Computed properties of Hf2RuTiO8 (Cmmm)

Hf2RuTiO8 was built from Hf2ZrTiO8 (Cmmm; itself made from TiO2 by substitution) by replacing Zr by Ru.

How was it computed?
VASP relaxed the cell in HSE06, with PBE PAW potentials (O, Ti_sv, Ru_pv, Hf_pv), a 520 eV cutoff, Gaussian smearing of 0.1 eV, 25% exact exchange screened at 0.2 1/Å, and energies, forces and stresses corrected to twice the k-points along each axis by r2SCAN's change. A copy was also relaxed with r2SCAN (VASP) and the machine-learned potential MACE-MPA-0.

Computing times, on virtual CPUs of a shared AMD EPYC server
Method | k-points | One run
HSE06 (VASP) | 3×3×2 | 12 min on 16 CPUs
r2SCAN (VASP) | 7×7×6 | 4.3 min on 8 CPUs
MACE-MPA-0 | n/a | under 1 s on 1 CPU
One run is the wall time to compute the 12-atom cell from scratch, at fixed geometry with those k-points, plus any analysis of its bands, orbitals and charges, which differs between methods. Semilocal runs correct the energies, forces and stresses of HSE06 (VASP) for a coarse k-mesh, and a single run's time leaves them out.

The HSE06 k-mesh is coarse, which can put its gap about 0.1 eV off. The spins were started parallel, and another order may lie lower.

Where are the atoms?
{"space_group": "Cmmm (No. 65)", "abc_angstrom": [6.577, 6.656, 6.264], "angles": [90, 90, 90], "sites": [["O", "4g", 0.2982, 0, 0], ["O", "8n", 0, 0.1875, 0.2437], ["O", "4h", 0.2958, 0, 0.5], ["Ti", "2a", 0, 0, 0], ["Ru", "2d", 0, 0, 0.5], ["Hf", "4l", 0, 0.5, 0.248]]}

What is known of its stability?
At 0 K, MACE-MPA-0 finds it unstable, with imaginary vibration in a supercell of 48 atoms (down to 25i cm⁻¹).

What does the calculation predict?
Band gap (eV): HSE06 gives 1.89, r2SCAN gives 0.36
Formation energy (eV/atom): HSE06 gives −2.898, r2SCAN gives −3.023, MACE-MPA-0 gives −2.837
Spin moment per atom (μB): HSE06 gives 0.17, r2SCAN gives 0.17
Volume per atom (Å³): HSE06 gives 11.43, r2SCAN gives 11.53, MACE-MPA-0 gives 11.86

PBEsol+DMFT in the program w2dynamics has no result, as its self-consistent loop didn't settle.